Relaxed structures: HfS3

In HfS3, one S atom in 24 (site 2 of 3) was replaced by Al, Zn or Ga. All runs used one cell of 32 atoms, in which the atoms and the lattice relaxed.

Al substituting for S (site 2 of 3) in HfS3 (P21/m), 1 in 24, relaxed in r2SCAN+D3(BJ):
32
Lattice="-4.9676 7.1829 -0.1618 -4.9676 -7.1829 -0.1618 4.0744 0 8.9832" pbc="T T T"
S -7.816 0.884 1.214
S -5.129 -2.724 1.293
S -2.801 0.999 1.274
S -2.801 4.388 1.274
S -2.848 -2.68 1.376
S -5.191 0.894 1.356
S -5.191 4.494 1.356
S -0.161 0.928 1.455
Hf -4.043 -4.489 2.811
Hf -4.088 -0.947 2.809
Hf -4.088 6.334 2.809
Hf -4.096 2.694 2.861
S -6.612 -1.039 3.697
S -1.616 -4.489 3.885
S -1.644 -0.757 3.859
S -1.607 2.694 3.941
S -4.133 -2.699 4.718
S -4.147 0.87 4.687
S -4.147 4.517 4.687
S 0.835 0.904 4.879
Hf -6.643 0.767 5.432
Hf -1.675 -2.563 5.594
Hf -1.721 1.004 5.889
Hf -1.721 4.383 5.889
S -3.178 2.694 7.025
S -5.647 -0.859 7.131
S -1.656 -4.489 7.33
S -2.748 -0.958 7.274
S -0.679 -0.936 7.293
S 2.22 -0.838 7.436
S -0.405 2.694 7.393
Al 1.402 2.694 8.63

Al substituting for S (site 2 of 3) in HfS3 (P21/m), 1 in 24, relaxed in rVV10:
32
Lattice="-5.0476 7.2723 -0.1838 -5.0476 -7.2723 -0.1838 4.1763 0 9.0927" pbc="T T T"
S -7.912 0.892 1.185
S -5.18 -2.76 1.279
S -5.241 0.896 1.35
S -2.815 1.02 1.263
S -2.815 4.434 1.263
S -5.241 4.558 1.35
S -2.864 -2.71 1.369
S -0.133 0.942 1.463
Hf -4.082 -4.545 2.817
Hf -4.129 -0.964 2.82
Hf -4.129 6.419 2.82
Hf -4.14 2.727 2.873
S -6.7 -1.056 3.705
S -1.624 -4.545 3.916
S -1.652 -0.762 3.889
S -1.614 2.727 3.979
S -4.201 0.882 4.724
S -4.201 4.573 4.724
S -4.183 -2.737 4.756
S 0.865 0.919 4.94
Hf -6.737 0.769 5.457
Hf -1.689 -2.588 5.641
Hf -1.739 1.019 5.95
Hf -1.739 4.435 5.95
S -3.218 2.727 7.1
S -5.74 -0.872 7.195
S -2.797 -0.971 7.338
S -1.644 -4.545 7.391
S -0.692 -0.946 7.379
S 2.251 -0.848 7.521
S -0.425 2.727 7.503
Al 1.456 2.727 8.69

Zn substituting for S (site 2 of 3) in HfS3 (P21/m), 1 in 24, relaxed in r2SCAN+D3(BJ):
32
Lattice="-5.1322 7.1599 -0.0473 -5.1322 -7.1599 -0.0473 4.0114 0 8.9333" pbc="T T T"
S -3.3 -2.693 1.446
S -8.432 0.903 1.398
S -3.312 0.905 1.446
S -3.312 4.465 1.446
S -5.377 -2.694 1.505
S -5.387 0.876 1.489
S -5.387 4.494 1.489
S -0.245 0.904 1.552
Hf -4.32 -4.475 3.033
Hf -4.329 -0.913 3.024
Hf -4.353 2.685 3.024
Hf -4.329 6.283 3.024
S -1.776 -4.475 3.891
S -6.912 -1.048 3.887
S -1.78 -0.742 3.934
S -1.776 2.685 4.02
S -4.321 -2.711 4.916
S -4.378 0.877 4.858
S -4.378 4.493 4.858
S 0.811 0.921 4.964
Hf -1.759 -2.55 5.629
Hf -6.891 0.76 5.582
Hf -1.875 1.022 5.993
Hf -1.875 4.348 5.993
S -3.325 2.685 7.142
S -1.444 -4.475 7.326
S -5.903 -0.869 7.312
S -2.839 -1.008 7.371
S -0.771 -0.921 7.36
S 2.293 -0.782 7.418
Zn -3.599 -4.475 7.517
S -0.602 2.685 7.525

Zn substituting for S (site 2 of 3) in HfS3 (P21/m), 1 in 24, relaxed in rVV10:
32
Lattice="-5.1781 7.2518 -0.1274 -5.1781 -7.2518 -0.1274 4.1856 0 9.0683" pbc="T T T"
S -8.389 0.914 1.248
S -5.327 -2.729 1.416
S -3.211 -2.727 1.375
S -5.338 0.886 1.413
S -3.224 0.932 1.369
S -3.224 4.506 1.369
S -5.338 4.553 1.413
S -0.149 0.916 1.543
Hf -4.271 -4.532 2.973
Hf -4.275 -0.93 2.964
Hf -4.306 2.719 2.975
Hf -4.275 6.368 2.964
S -6.898 -1.049 3.805
S -1.72 -4.532 3.9
S -1.72 -0.763 3.933
S -1.716 2.719 4.015
S -4.353 0.885 4.825
S -4.353 4.554 4.825
S -4.304 -2.743 4.879
S 0.874 0.93 5.007
Hf -6.91 0.775 5.537
Hf -1.732 -2.588 5.665
Hf -1.837 1.033 6.01
Hf -1.837 4.406 6.01
S -3.321 2.719 7.155
S -5.918 -0.884 7.285
S -1.407 -4.532 7.384
S -2.844 -1.008 7.4
S -0.74 -0.929 7.413
S 2.334 -0.804 7.527
S -0.587 2.719 7.593
Zn 1.583 2.719 7.826

Zn substituting for S (site 2 of 3) in HfS3 (P21/m), 1 in 24, relaxed in HSE06+D3(BJ):
32
Lattice="-5.0399 7.1025 -0.1508 -5.0399 -7.1025 -0.1508 4.1205 0 8.8193" pbc="T T T"
S -8.139 0.896 1.113
S -3.099 0.945 1.227
S -3.099 4.382 1.227
S -5.167 -2.667 1.312
S -3.099 -2.672 1.264
S -5.166 0.876 1.304
S -5.166 4.451 1.304
S -0.127 0.892 1.463
Hf -4.141 -4.439 2.839
Hf -4.132 -0.917 2.834
Hf -4.132 6.244 2.834
Hf -4.16 2.663 2.854
S -6.692 -1.024 3.635
S -1.654 -4.439 3.753
S -1.652 -0.751 3.786
S -1.648 2.663 3.854
S -4.183 -2.682 4.711
S -4.209 0.865 4.66
S -4.209 4.462 4.66
S 0.857 0.906 4.861
Hf -6.722 0.779 5.359
Hf -1.682 -2.555 5.509
Hf -1.757 1.011 5.831
Hf -1.757 4.316 5.831
S -3.236 2.663 6.925
S -5.731 -0.853 7.051
S -1.367 -4.439 7.201
S -2.753 -0.982 7.199
S -0.691 -0.923 7.202
S 2.287 -0.794 7.349
S -0.491 2.663 7.324
Zn 1.57 2.663 8.008

Ga substituting for S (site 2 of 3) in HfS3 (P21/m), 1 in 24, relaxed in r2SCAN+D3(BJ):
32
Lattice="-5.0285 7.1701 0.1678 -5.0285 -7.1701 0.1678 3.5599 0 8.9961" pbc="T T T"
S -0.627 0.921 1.599
S -3.438 -2.686 1.703
S -3.458 0.888 1.717
S -3.458 4.49 1.717
S -5.656 -2.713 1.767
S -5.667 0.873 1.769
S -5.667 4.505 1.769
S -8.466 0.894 1.871
Hf 0.525 -0.888 3.074
Hf -4.484 -4.481 3.242
Hf -4.503 -0.904 3.242
Hf -4.522 2.689 3.224
S -1.96 -4.481 4.072
S -1.955 -0.818 4.088
S -1.961 2.689 4.15
S -6.984 -0.975 4.256
S 0.595 0.931 4.998
S -4.453 0.891 5.117
S -4.453 4.486 5.117
S -4.434 -2.724 5.165
Hf -1.882 -2.627 5.863
Hf -6.911 0.834 6.031
Hf -1.941 0.914 6.01
Hf -1.941 4.464 6.01
S 2.139 -0.795 7.4
S -1.422 -4.481 7.463
S -0.823 -0.908 7.48
S -3.059 2.689 7.526
S -2.89 -0.997 7.568
S -5.851 -0.884 7.648
S -0.949 2.689 7.602
Ga -3.4 -4.481 9.05

Ga substituting for S (site 2 of 3) in HfS3 (P21/m), 1 in 24, relaxed in rVV10:
32
Lattice="-5.0972 7.2566 0.1631 -5.0972 -7.2566 0.1631 3.6206 0 9.1038" pbc="T T T"
S -0.629 0.922 1.625
S -3.47 -2.718 1.707
S -3.492 0.893 1.726
S -3.492 4.549 1.726
S -5.726 -2.736 1.788
S -5.741 0.884 1.778
S -5.741 4.559 1.778
S -8.567 0.904 1.87
Hf 0.544 -0.896 3.108
Hf -4.577 2.721 3.25
Hf -4.534 -4.535 3.267
Hf -4.554 -0.918 3.271
S -1.981 -4.535 4.117
S -1.973 -0.831 4.137
S -1.983 2.721 4.196
S -7.07 -0.983 4.3
S 0.611 0.945 5.059
S -4.486 -2.759 5.222
S -4.51 0.9 5.168
S -4.51 4.543 5.168
Hf -1.9 -2.663 5.938
Hf -6.997 0.849 6.101
Hf -1.971 0.921 6.076
Hf -1.971 4.521 6.076
S -1.388 -4.535 7.534
S 2.167 -0.799 7.502
S -0.828 -0.911 7.573
S -3.108 2.721 7.626
S -2.93 -1.016 7.665
S -5.925 -0.903 7.736
S -0.966 2.721 7.673
Ga 1.611 2.721 8.956

Ga substituting for S (site 2 of 3) in HfS3 (P21/m), 1 in 24, relaxed in HSE06+D3(BJ):
32
Lattice="-4.9564 7.1082 0.1484 -4.9564 -7.1082 0.1484 3.5367 0 8.7942" pbc="T T T"
S -0.618 0.915 1.519
S -3.358 -2.67 1.59
S -3.371 0.879 1.612
S -3.371 4.452 1.612
S -5.575 -2.692 1.668
S -8.315 0.892 1.738
S -5.58 0.868 1.665
S -5.58 4.463 1.665
Hf 0.536 -0.875 2.974
Hf -4.406 -4.443 3.129
Hf -4.42 -0.902 3.122
Hf -4.434 2.666 3.112
S -1.919 -4.443 3.959
S -1.912 -0.809 3.975
S -1.92 2.666 4.04
S -6.868 -0.968 4.123
S 0.591 0.927 4.903
S -4.374 0.876 4.991
S -4.374 4.456 4.991
S -4.365 -2.704 5.052
Hf -1.844 -2.606 5.749
Hf -6.801 0.829 5.897
Hf -1.911 0.906 5.903
Hf -1.911 4.425 5.903
S -1.261 -4.443 7.317
S 2.102 -0.778 7.3
S -2.855 -0.999 7.449
S -0.795 -0.901 7.359
S -3.054 2.666 7.392
S -5.751 -0.876 7.507
S -0.948 2.666 7.494
Ga -3.354 -4.443 8.748
